Relaxed structures: Li2Co3NbO8

One point defect at a time was put into Li2Co3NbO8: Li vacancy (site 1 of 2); O vacancy (site 4 of 4); Nb-on-Co antisite. The perfect cell has 28 atoms. Its lattice was held, and the atoms relaxed.

Li2Co3NbO8 (P63mc), relaxed in PBE (VASP):
{"group": "P6_3mc", "cell": {"a": 5.763, "c": 9.344}, "sites": [["Co", "6c", 0.1694, 0.3388, 0.216], ["Li", "2a", 0, 0, 0.4971], ["Li", "2b", "1/3", "2/3", 0.8963], ["Nb", "2b", "1/3", "2/3", 0.4963], ["O", "2a", 0, 0, 0.3078], ["O", "2b", "1/3", "2/3", 0.1132], ["O", "6c", 0.0383, 0.5192, 0.3343], ["O", "6c", 0.1651, 0.3303, 0.5986]]}

A neutral Li vacancy (site 1 of 2) in Li2Co3NbO8 (P63mc), 28-atom cell, spin-polarized, relaxed in PBE (VASP):
27
Lattice="5.7634 0 0 -2.8817 4.9913 0 0 0 9.3443" pbc="T T T"
Nb 2.882 1.664 0.006
O 1.421 0.821 0.907
O 4.342 0.821 0.907
O 2.882 3.35 0.907
O 0 3.328 1.057
Co 0 1.705 2.033
Co -1.405 4.139 2.033
Co 1.405 4.139 2.033
O 0 0 2.849
O -1.259 2.601 3.112
O 1.259 2.601 3.112
O 0 4.781 3.112
Li 0 0 4.631
Nb 0 3.328 4.613
O 0 1.644 5.6
O -1.458 4.169 5.6
O 1.458 4.169 5.6
O 2.882 1.664 5.794
Co 1.472 0.85 6.692
Co 4.292 0.85 6.692
Co 2.882 3.292 6.692
O 0 0 7.528
O 2.882 0.191 7.805
O 1.607 2.4 7.805
O 4.157 2.4 7.805
Li 0 3.328 8.349
Li 0 0 9.307

A neutral O vacancy (site 4 of 4) in Li2Co3NbO8 (P63mc), 28-atom cell, spin-polarized, relaxed in PBE (VASP):
27
Lattice="5.7634 0 0 -2.8817 4.9913 0 0 0 9.3443" pbc="T T T"
Nb 2.829 1.69 0.013
O 1.383 0.794 0.937
O 2.882 3.39 0.937
O 4.321 0.829 0.981
O -0.022 3.336 1.093
Co -0.028 1.697 2.042
Co -1.44 4.155 2.044
Co 1.394 4.161 2.042
O 5.74 0.009 2.911
O -1.285 2.608 3.143
O 1.25 2.601 3.146
O -0.023 4.794 3.143
Li 2.874 1.664 3.542
Li 5.733 0.013 4.686
Nb 0.011 3.317 4.661
O 2.84 1.683 5.426
O -1.457 4.164 5.595
O -0.077 1.652 5.667
O 1.408 4.226 5.667
Co 1.581 0.895 6.632
Co 2.893 3.168 6.632
Co 4.214 0.89 6.696
O 2.966 0.16 7.921
O 4.222 2.336 7.921
O 1.573 2.415 7.974
Li -0.002 3.324 8.473
Li 5.682 0.043 9.229

A neutral Nb-on-Co antisite in Li2Co3NbO8 (P63mc), 28-atom cell, spin-polarized, relaxed in PBE (VASP):
28
Lattice="5.7634 0 0 -2.8817 4.9913 0 0 0 9.3443" pbc="T T T"
Nb 2.882 1.573 0.065
O 1.401 0.793 0.974
O 4.363 0.793 0.974
O 2.882 3.315 0.961
O 0 3.297 1.078
Co 0 1.654 2.019
Co -1.423 4.11 2.012
Co 1.423 4.11 2.012
O 2.882 4.952 2.874
O -1.28 2.557 3.086
O 1.28 2.557 3.086
O 0 4.792 3.074
Li 2.882 1.641 3.544
Nb 0 3.305 4.549
Li 0 0.076 4.615
O 2.882 1.769 5.436
O 0 1.699 5.523
O -1.461 4.149 5.489
O 1.461 4.149 5.489
Co 1.57 0.898 6.656
Co 4.194 0.898 6.656
Nb 2.882 3.238 6.76
O 0 0.021 7.539
O 2.882 0.182 7.971
O 1.563 2.509 7.987
O 4.201 2.509 7.987
Li 0 3.367 8.551
Li 2.882 4.966 9.321
